Relaxed structures: Ga7P3As2Sb2

In Ga7P3As2Sb2, every Ga atom was replaced by B or Al. Each began in the structure of Ga7P3As2Sb2, and the atoms and the lattice relaxed within its symmetry.

Ga7P3As2Sb2 (R3m), relaxed in PBEsol:
{"group": "R3m", "cell": {"a": 4.028, "c": 69.154}, "sites": [["As", "3a", 0, 0, 0.0342], ["As", "3a", 0, 0, 0.3205], ["Ga", "3a", 0, 0, 0.1435], ["Ga", "3a", 0, 0, 0.285], ["Ga", "3a", 0, 0, 0.4234], ["Ga", "3a", 0, 0, 0.574], ["Ga", "3a", 0, 0, 0.7125], ["Ga", "3a", 0, 0, 0.8633], ["Ga", "3a", 0, 0, 0.9987], ["P", "3a", 0, 0, 0.6082], ["P", "3a", 0, 0, 0.7467], ["P", "3a", 0, 0, 0.8971], ["Sb", "3a", 0, 0, 0.1813], ["Sb", "3a", 0, 0, 0.4617]]}

B7P3As2Sb2 (R3m), relaxed in PBEsol:
{"group": "R3m", "cell": {"a": 3.395, "c": 58.321}, "sites": [["As", "3a", 0, 0, 0.6796], ["As", "3a", 0, 0, 0.9659], ["B", "3a", 0, 0, 0.0013], ["B", "3a", 0, 0, 0.1362], ["B", "3a", 0, 0, 0.2873], ["B", "3a", 0, 0, 0.426], ["B", "3a", 0, 0, 0.5769], ["B", "3a", 0, 0, 0.7153], ["B", "3a", 0, 0, 0.8562], ["P", "3a", 0, 0, 0.1033], ["P", "3a", 0, 0, 0.2539], ["P", "3a", 0, 0, 0.3924], ["Sb", "3a", 0, 0, 0.5378], ["Sb", "3a", 0, 0, 0.818]]}

Al7P3As2Sb2 (R3m), relaxed in r2SCAN:
{"group": "R3m", "cell": {"a": 4.05, "c": 69.709}, "sites": [["Al", "3a", 0, 0, 0.0012], ["Al", "3a", 0, 0, 0.1367], ["Al", "3a", 0, 0, 0.2877], ["Al", "3a", 0, 0, 0.4258], ["Al", "3a", 0, 0, 0.5767], ["Al", "3a", 0, 0, 0.7147], ["Al", "3a", 0, 0, 0.8566], ["As", "3a", 0, 0, 0.6794], ["As", "3a", 0, 0, 0.9659], ["P", "3a", 0, 0, 0.1027], ["P", "3a", 0, 0, 0.2536], ["P", "3a", 0, 0, 0.3916], ["Sb", "3a", 0, 0, 0.5386], ["Sb", "3a", 0, 0, 0.8187]]}

Al7P3As2Sb2 (R3m), relaxed in PBEsol:
{"group": "R3m", "cell": {"a": 4.042, "c": 69.578}, "sites": [["Al", "3a", 0, 0, 0.0012], ["Al", "3a", 0, 0, 0.1366], ["Al", "3a", 0, 0, 0.2877], ["Al", "3a", 0, 0, 0.4258], ["Al", "3a", 0, 0, 0.5767], ["Al", "3a", 0, 0, 0.7148], ["Al", "3a", 0, 0, 0.8566], ["As", "3a", 0, 0, 0.6795], ["As", "3a", 0, 0, 0.9659], ["P", "3a", 0, 0, 0.1026], ["P", "3a", 0, 0, 0.2535], ["P", "3a", 0, 0, 0.3916], ["Sb", "3a", 0, 0, 0.5387], ["Sb", "3a", 0, 0, 0.8187]]}

Al7P3As2Sb2 (R3m), held on the lattice of Ga7P3As2Sb2, relaxed in r2SCAN:
{"group": "R3m", "cell": {"a": 4.038, "c": 69.351}, "sites": [["Al", "3a", 0, 0, 0.0012], ["Al", "3a", 0, 0, 0.1367], ["Al", "3a", 0, 0, 0.2877], ["Al", "3a", 0, 0, 0.4258], ["Al", "3a", 0, 0, 0.5767], ["Al", "3a", 0, 0, 0.7147], ["Al", "3a", 0, 0, 0.8566], ["As", "3a", 0, 0, 0.6794], ["As", "3a", 0, 0, 0.9659], ["P", "3a", 0, 0, 0.1026], ["P", "3a", 0, 0, 0.2536], ["P", "3a", 0, 0, 0.3916], ["Sb", "3a", 0, 0, 0.5386], ["Sb", "3a", 0, 0, 0.8187]]}

Al7P3As2Sb2 (R3m), held on the lattice of Ga7P3As2Sb2, relaxed in PBEsol:
{"group": "R3m", "cell": {"a": 4.028, "c": 69.154}, "sites": [["Al", "3a", 0, 0, 0.0013], ["Al", "3a", 0, 0, 0.1366], ["Al", "3a", 0, 0, 0.2877], ["Al", "3a", 0, 0, 0.4258], ["Al", "3a", 0, 0, 0.5768], ["Al", "3a", 0, 0, 0.7148], ["Al", "3a", 0, 0, 0.8566], ["As", "3a", 0, 0, 0.6794], ["As", "3a", 0, 0, 0.9659], ["P", "3a", 0, 0, 0.1025], ["P", "3a", 0, 0, 0.2535], ["P", "3a", 0, 0, 0.3916], ["Sb", "3a", 0, 0, 0.5387], ["Sb", "3a", 0, 0, 0.8187]]}
